NaNbTe2 (P-6m2)

The starting structure is a calculated one from the Alexandria database (agm005734994).

Method
We optimised the atoms and lattice with plane-wave r2SCAN in VASP, keeping the symmetry. We then ran the hybrid HSE06 (VASP) on the result.

Computing times, on virtual CPUs of a shared Intel Xeon server
Method | k-points | One run
r2SCAN (VASP) | 10×10×4 | not given
TASK (GPAW) | 10×10×4 | 56 s on 2 CPUs
SCAN (GPAW) | 10×10×4 | 2.4 min on 2 CPUs
SCAN0 (VASP) | 5×5×2 | not given
HSE06 (VASP) | 5×5×2 | not given
RPA@r2SCAN (VASP) | n/a | not given
PBEsol+DMFT (w2dynamics) | 14×14×6 | not given
One run is the wall time to compute the 4-atom cell from scratch, at fixed geometry with those k-points, plus any analysis of its bands, orbitals and charges, which differs between methods. The RPA's time for a cell covers about twenty starts of its program, on the primitive cell and several k-meshes, which count as one run. DMFT's k-points and times are for primitive cells, which can have fewer atoms, and one run covers its bands and all the iterations of its loop.

Spin-orbit coupling is left out of the properties listed below, though the crystal holds Te. For the thermal conductivity, force constants were fitted to randomly displaced supercells, with k-meshes of their own, for the phonons' Boltzmann equation with three-phonon, four-phonon and isotope scattering. The crystal is perfect, ordered and at its 0 K volume, and conduction and scattering by electrons are left out. With r2SCAN or PBEsol, half of about 90 measured crystals came within a fifth and nine in ten within a factor of 2, not counting the softest and most anharmonic, for which no value is given. Where no program gave Born charges under r2SCAN, PBEsol's were used, which in eleven tests changed a value by up to 4%. A learned potential lacks long-range dipole forces, and is typically 10 to 25% from DFT.

Structure
The crystal is hexagonal (P-6m2). Its primitive cell in JSON:
{"lattice_angstrom": [[3.8022, 0.0, 0.0], [-1.9011, 3.2928, 0.0], [0.0, 0.0, 8.2123]], "species": ["Na", "Nb", "Te", "Te"], "fractional": [[0.0, 0.0, 0.0], [0.3333, 0.6667, 0.5], [0.6667, 0.3333, 0.2845], [0.6667, 0.3333, 0.7155]]}

Properties
Method | Band gap (eV) | Formation energy (eV/atom) | Volume per atom (Å³) | Mean lattice thermal conductivity at 300 K (W/(m K))
r2SCAN | 0.54 | −0.732 | 25.70 | 3.96
HSE06 | 0.71 | n/a | n/a | n/a

In r2SCAN the gap is indirect; the valence edge is mainly Nb d; the conduction edge is mainly Nb d. SCAN0 typically makes a semiconductor's gap 0.7 eV too wide. The hybrid SCAN0 in the program VASP disagrees on the band gap, giving 1.49 eV. WC+SOC in the program GPAW disagrees on the band gap, giving 0.29 eV. Dynamical mean-field theory (PBEsol+DMFT in w2dynamics; U = 3 eV and J = 0.48 eV on Nb d; a static U of 2 eV on Te p) describes the paramagnet at 600 K. Such results depend on U and J, and a gap is typically 0.6 eV off. The paramagnet is an insulator, whose states are 84% Nb d just below the gap and 63% just above. It has a gap of about 0.5 eV and no large unscreened d moment.

Stability
At 0 K, PBEsol in the program VASP finds no imaginary vibration at the zone centre. The RPA's numerical error is about 5 meV per atom in a crystal with a clear gap and 15 in one without, or at times three times that, so it doesn't resolve smaller differences. In RPA@r2SCAN (VASP), at the r2SCAN geometry, this crystal's formation energy from the elements is −0.755 eV/atom.